RbNiF3 (Pm-3m)

This crystal was derived from RbMnF3 (Pm-3m) by replacing Mn by Ni.

Method
The geometry is from LDA (GPAW, 600 eV cutoff) under symmetry constraints. Single-point runs followed with PBE (VASP). Values from the machine-learned potential CHGNet 0.3.0 and LAK (VASP) follow a separate relaxation.

Computing times, on virtual CPUs of a shared server
Method | k-points | One run
LDA (GPAW) | 7×7×7 | 3 min on 2 CPUs
PBE (VASP) | 7×7×7 | not given
LAK (VASP) | 7×7×7 | not given
CHGNet 0.3.0 | n/a | under 1 s on 1 CPU
One run is the wall time to compute the 10-atom cell from scratch, at fixed geometry with those k-points, plus any analysis of its bands, orbitals and charges, which differs between methods.

Bulk RbNiF3 was computed with one antiparallel order, which can lower its symmetry. At its relaxed geometry under LDA, the parallel order ends about 320 meV per magnetic atom higher, and no other order was tried.

Structure
Cubic, Pm-3m (No. 221), with a = 3.957 Å
F 3c (0, 1/2, 1/2)
Ni 1b (1/2, 1/2, 1/2)
Rb 1a (0, 0, 0)

Ni has 6 F at 1.98 Å.

Properties
Band gap (eV): LDA gives 0.96, LAK gives 3.55, PBE gives 1.58
Formation energy (eV/atom): LDA gives −2.314, LAK gives −2.863
Volume per atom (Å³): LDA gives 12.39, CHGNet 0.3.0 gives 14.16, LAK gives 13.58
Bulk modulus (GPa): LDA gives 105, CHGNet 0.3.0 gives 68
Harmonic-mean electron mass (m_e): LDA gives 2.213, LAK gives 2.405, PBE gives 2.319
Shear modulus (GPa): LDA gives 52, CHGNet 0.3.0 gives 25
Debye temperature from elasticity (K): LDA gives 445, CHGNet 0.3.0 gives 317

In LDA the gap is nearly direct; the valence edge is mainly Ni d; the conduction edge is mainly Ni d.

Experiment
The measured lattice constant a is 4.074 Å (Kafalas et al., 1968), while LDA gives 3.957 Å. The measured volume per atom is 13.52 Å³ (Kafalas et al., 1968), while LDA gives 12.39 Å³.

Stability
At 0 K, LDA finds no imaginary vibration at the zone centre.